Relaxed structures: La4P3F

In La4P3F, one P atom in 12 (site 2 of 2) was replaced by S or Se. All runs used one cell of 32 atoms, in which the atoms and the lattice relaxed.

La4P3F (Cmmm), relaxed in r2SCAN:
{"group": "Cmmm", "cell": {"a": 8.37, "b": 11.762, "c": 4.2}, "sites": [["F", "2d", 0, 0, 0.5], ["La", "4g", 0.2438, 0.5, 0], ["La", "4j", 0, 0.2486, 0.5], ["P", "2c", 0, 0.5, 0.5], ["P", "4e", 0.25, 0.25, 0]]}

La4P3F (Cmmm), relaxed in PBEsol:
{"group": "Cmmm", "cell": {"a": 8.247, "b": 11.599, "c": 4.14}, "sites": [["F", "2d", 0, 0, 0.5], ["La", "4g", 0.2457, 0.5, 0], ["La", "4j", 0, 0.2476, 0.5], ["P", "2c", 0, 0.5, 0.5], ["P", "4e", 0.25, 0.25, 0]]}

La4P3F (Cmmm), relaxed in r2SCAN+rVV10:
{"group": "Cmmm", "cell": {"a": 8.322, "b": 11.715, "c": 4.185}, "sites": [["F", "2d", 0, 0, 0.5], ["La", "4g", 0.2454, 0.5, 0], ["La", "4j", 0, 0.248, 0.5], ["P", "2c", 0, 0.5, 0.5], ["P", "4e", 0.25, 0.25, 0]]}

La4P3F (Cmmm), relaxed in HSE06:
{"group": "Cmmm", "cell": {"a": 8.377, "b": 11.744, "c": 4.178}, "sites": [["F", "2d", 0, 0, 0.5], ["La", "4g", 0.2411, 0.5, 0], ["La", "4j", 0, 0.2501, 0.5], ["P", "2c", 0, 0.5, 0.5], ["P", "4e", 0.25, 0.25, 0]]}

S substituting for P (site 2 of 2) in La4P3F (Cmmm), 1 in 12, relaxed in PBEsol:
{"group": "C2/m", "cell": {"a": 16.451, "b": 8.265, "c": 14.18, "beta": 125.24}, "sites": [["F", "8j", 0.2497, 0.251, 0.2508], ["La", "4i", 0.1223, 0.5, 0.75], ["La", "4i", 0.1228, 0, 0.7501], ["La", "4i", 0.1237, 0, 0.2503], ["La", "4i", 0.1242, 0.5, 0.2503], ["La", "8j", 0.126, 0.25, 0.5021], ["La", "8j", 0.1263, 0.2506, 0.002], ["P", "2b", 0, 0.5, 0], ["P", "2c", 0, 0, 0.5], ["P", "2d", 0, 0.5, 0.5], ["P", "4i", 0.2496, 0, 0.4989], ["P", "4i", 0.2499, 0, 0.9998], ["P", "8j", 0.0005, 0.2494, 0.2492], ["S", "2a", 0, 0, 0]]}

S substituting for P (site 2 of 2) in La4P3F (Cmmm), 1 in 12, relaxed in HSE06 (doubtful: the cells may differ in a second way, such as a distortion that only some of them made, so their differences needn't come from the stated change):
{"group": "C2/m", "cell": {"a": 16.787, "b": 8.421, "c": 14.405, "beta": 125.45}, "sites": [["F", "8j", 0.2462, 0.1851, 0.7426], ["La", "4i", 0.1151, 0.5, 0.7495], ["La", "4i", 0.1154, 0, 0.2495], ["La", "4i", 0.1245, 0, 0.7505], ["La", "4i", 0.1259, 0.5, 0.2518], ["La", "8j", 0.1248, 0.2506, 0.9979], ["La", "8j", 0.1253, 0.2502, 0.5009], ["P", "2b", 0, 0.5, 0], ["P", "2c", 0, 0, 0.5], ["P", "2d", 0, 0.5, 0.5], ["P", "4i", 0.2487, 0, 0.4971], ["P", "4i", 0.2494, 0.5, 0.9992], ["P", "8j", 0.0006, 0.2495, 0.25], ["S", "2a", 0, 0, 0]]}

Se substituting for P (site 2 of 2) in La4P3F (Cmmm), 1 in 12, relaxed in r2SCAN (doubtful: the cells may differ in a second way, such as a distortion that only some of them made, so their differences needn't come from the stated change):
{"group": "C2/m", "cell": {"a": 16.851, "b": 8.477, "c": 14.488, "beta": 125.54}, "sites": [["F", "8j", 0.0026, 0.312, 0.7561], ["La", "4i", 0.1252, 0.5, 0.25], ["La", "4i", 0.1254, 0.5, 0.7512], ["La", "4i", 0.133, 0, 0.2491], ["La", "4i", 0.137, 0, 0.7551], ["La", "8j", 0.1236, 0.2495, 0.9977], ["La", "8j", 0.1281, 0.2548, 0.5011], ["P", "2a", 0, 0, 0], ["P", "2b", 0, 0.5, 0], ["P", "2d", 0, 0.5, 0.5], ["P", "4i", 0.2485, 0, 0.4993], ["P", "4i", 0.2499, 0.5, 0.0002], ["P", "8j", 0.25, 0.2499, 0.7504], ["Se", "2c", 0, 0, 0.5]]}

Se substituting for P (site 2 of 2) in La4P3F (Cmmm), 1 in 12, relaxed in PBEsol:
{"group": "C2/m", "cell": {"a": 16.506, "b": 8.287, "c": 14.247, "beta": 125.37}, "sites": [["F", "8j", 0.2486, 0.247, 0.7468], ["La", "4i", 0.1224, 0.5, 0.7496], ["La", "4i", 0.1227, 0, 0.7499], ["La", "4i", 0.1235, 0.5, 0.2499], ["La", "4i", 0.1251, 0, 0.2556], ["La", "8j", 0.126, 0.2501, 0.5025], ["La", "8j", 0.1278, 0.2551, 0.0011], ["P", "2b", 0, 0.5, 0], ["P", "2c", 0, 0, 0.5], ["P", "2d", 0, 0.5, 0.5], ["P", "4i", 0.2483, 0, 0.0001], ["P", "4i", 0.2495, 0.5, 0.4988], ["P", "8j", 0.0002, 0.2498, 0.2498], ["Se", "2a", 0, 0, 0]]}

Se substituting for P (site 2 of 2) in La4P3F (Cmmm), 1 in 12, relaxed in r2SCAN+rVV10 (doubtful: the cells may differ in a second way, such as a distortion that only some of them made, so their differences needn't come from the stated change):
{"group": "C2/m", "cell": {"a": 16.756, "b": 8.43, "c": 14.417, "beta": 125.53}, "sites": [["F", "8j", 0.2475, 0.1946, 0.7461], ["La", "4i", 0.1175, 0.5, 0.7493], ["La", "4i", 0.1196, 0, 0.255], ["La", "4i", 0.1248, 0, 0.7502], ["La", "4i", 0.1257, 0.5, 0.2507], ["La", "8j", 0.1261, 0.2506, 0.5026], ["La", "8j", 0.1278, 0.2546, 0.0007], ["P", "2b", 0, 0.5, 0], ["P", "2c", 0, 0, 0.5], ["P", "2d", 0, 0.5, 0.5], ["P", "4i", 0.2491, 0, 0.0005], ["P", "4i", 0.2499, 0, 0.5002], ["P", "8j", 0.0003, 0.2498, 0.25], ["Se", "2a", 0, 0, 0]]}

Se substituting for P (site 2 of 2) in La4P3F (Cmmm), 1 in 12, relaxed in HSE06 (doubtful: the cells may differ in a second way, such as a distortion that only some of them made, so their differences needn't come from the stated change):
{"group": "C2/m", "cell": {"a": 16.841, "b": 8.452, "c": 14.482, "beta": 125.54}, "sites": [["F", "8j", 0.005, 0.3183, 0.7605], ["La", "4i", 0.1252, 0.5, 0.2498], ["La", "4i", 0.1262, 0.5, 0.7519], ["La", "4i", 0.1337, 0, 0.2488], ["La", "4i", 0.1384, 0, 0.7549], ["La", "8j", 0.1239, 0.2496, 0.9985], ["La", "8j", 0.1298, 0.2549, 0.5044], ["P", "2a", 0, 0, 0], ["P", "2b", 0, 0.5, 0], ["P", "2d", 0, 0.5, 0.5], ["P", "4i", 0.2484, 0, 0.4991], ["P", "4i", 0.2494, 0, 0.999], ["P", "8j", 0.2493, 0.2499, 0.2487], ["Se", "2c", 0, 0, 0.5]]}
